Relaxed structures: CaCoSb2

Hydrostatic pressure was applied to CaCoSb2. The atoms and the lattice relaxed at each pressure.

CaCoSb2 (P4/nmm), spin-polarized, relaxed in LDA (our DFT code) (doubtful: the k-mesh, or the interpolation on it, may be too coarse):
{"group": "P4/nmm", "origin": 2, "cell": {"a": 4.21, "c": 9.699}, "sites": [["Ca", "2c", 0.25, 0.25, 0.7559], ["Co", "2a", 0.25, 0.75, 0], ["Sb", "2b", 0.25, 0.75, 0.5], ["Sb", "2c", 0.25, 0.25, 0.1344]]}

CaCoSb2 (P4/nmm), at 2 GPa, spin-polarized, relaxed in PBEsol (VASP) (doubtful: the k-mesh, or the interpolation on it, may be too coarse):
{"group": "P4/nmm", "origin": 2, "cell": {"a": 4.23, "c": 9.653}, "sites": [["Ca", "2c", 0.25, 0.25, 0.7563], ["Co", "2a", 0.25, 0.75, 0], ["Sb", "2b", 0.25, 0.75, 0.5], ["Sb", "2c", 0.25, 0.25, 0.1367]]}

CaCoSb2 (P4/nmm), at 2 GPa, spin-polarized, relaxed in LDA (our DFT code) (doubtful: differences from other cells or methods may come from unequal k-meshes, smearings or other settings):
{"group": "P4/nmm", "origin": 2, "cell": {"a": 4.182, "c": 9.533}, "sites": [["Ca", "2c", 0.25, 0.25, 0.7561], ["Co", "2a", 0.25, 0.75, 0], ["Sb", "2b", 0.25, 0.75, 0.5], ["Sb", "2c", 0.25, 0.25, 0.1378]]}

CaCoSb2 (P4/nmm), at 2 GPa, spin-polarized, relaxed in r2SCAN (our DFT code) (doubtful):
{"group": "P4/nmm", "origin": 2, "cell": {"a": 4.286, "c": 9.84}, "sites": [["Ca", "2c", 0.25, 0.25, 0.7558], ["Co", "2a", 0.25, 0.75, 0], ["Sb", "2b", 0.25, 0.75, 0.5], ["Sb", "2c", 0.25, 0.25, 0.1301]]}

CaCoSb2 (P4/nmm), at 4 GPa, spin-polarized, relaxed in PBEsol (VASP) (doubtful: the k-mesh, or the interpolation on it, may be too coarse):
{"group": "P4/nmm", "origin": 2, "cell": {"a": 4.203, "c": 9.494}, "sites": [["Ca", "2c", 0.25, 0.25, 0.7567], ["Co", "2a", 0.25, 0.75, 0], ["Sb", "2b", 0.25, 0.75, 0.5], ["Sb", "2c", 0.25, 0.25, 0.1399]]}

CaCoSb2 (P4/nmm), at 4 GPa, spin-polarized, relaxed in LDA (our DFT code) (doubtful: differences from other cells or methods may come from unequal k-meshes, smearings or other settings):
{"group": "P4/nmm", "origin": 2, "cell": {"a": 4.156, "c": 9.39}, "sites": [["Ca", "2c", 0.25, 0.25, 0.7564], ["Co", "2a", 0.25, 0.75, 0], ["Sb", "2b", 0.25, 0.75, 0.5], ["Sb", "2c", 0.25, 0.25, 0.1408]]}

CaCoSb2 (P4/nmm), at 4 GPa, spin-polarized, relaxed in r2SCAN (our DFT code) (doubtful):
{"group": "P4/nmm", "origin": 2, "cell": {"a": 4.255, "c": 9.684}, "sites": [["Ca", "2c", 0.25, 0.25, 0.756], ["Co", "2a", 0.25, 0.75, 0], ["Sb", "2b", 0.25, 0.75, 0.5], ["Sb", "2c", 0.25, 0.25, 0.1331]]}

CaCoSb2 (P4/nmm), at 6 GPa, spin-polarized, relaxed in LDA (our DFT code) (doubtful: differences from other cells or methods may come from unequal k-meshes, smearings or other settings):
{"group": "P4/nmm", "origin": 2, "cell": {"a": 4.133, "c": 9.264}, "sites": [["Ca", "2c", 0.25, 0.25, 0.7567], ["Co", "2a", 0.25, 0.75, 0], ["Sb", "2b", 0.25, 0.75, 0.5], ["Sb", "2c", 0.25, 0.25, 0.1436]]}

CaCoSb2 (P4/nmm), at 8 GPa, spin-polarized, relaxed in PBEsol (VASP) (doubtful: differences from other cells or methods may come from unequal k-meshes, smearings or other settings):
{"group": "P4/nmm", "origin": 2, "cell": {"a": 4.156, "c": 9.233}, "sites": [["Ca", "2c", 0.25, 0.25, 0.7573], ["Co", "2a", 0.25, 0.75, 0], ["Sb", "2b", 0.25, 0.75, 0.5], ["Sb", "2c", 0.25, 0.25, 0.1455]]}

CaCoSb2 (P4/nmm), at 8 GPa, spin-polarized, relaxed in LDA (our DFT code) (doubtful: differences from other cells or methods may come from unequal k-meshes, smearings or other settings):
{"group": "P4/nmm", "origin": 2, "cell": {"a": 4.112, "c": 9.152}, "sites": [["Ca", "2c", 0.25, 0.25, 0.757], ["Co", "2a", 0.25, 0.75, 0], ["Sb", "2b", 0.25, 0.75, 0.5], ["Sb", "2c", 0.25, 0.25, 0.1461]]}

CaCoSb2 (P4/nmm), at 8 GPa, spin-polarized, relaxed in r2SCAN (our DFT code):
{"group": "P4/nmm", "origin": 2, "cell": {"a": 4.202, "c": 9.425}, "sites": [["Ca", "2c", 0.25, 0.25, 0.7565], ["Co", "2a", 0.25, 0.75, 0], ["Sb", "2b", 0.25, 0.75, 0.5], ["Sb", "2c", 0.25, 0.25, 0.1383]]}
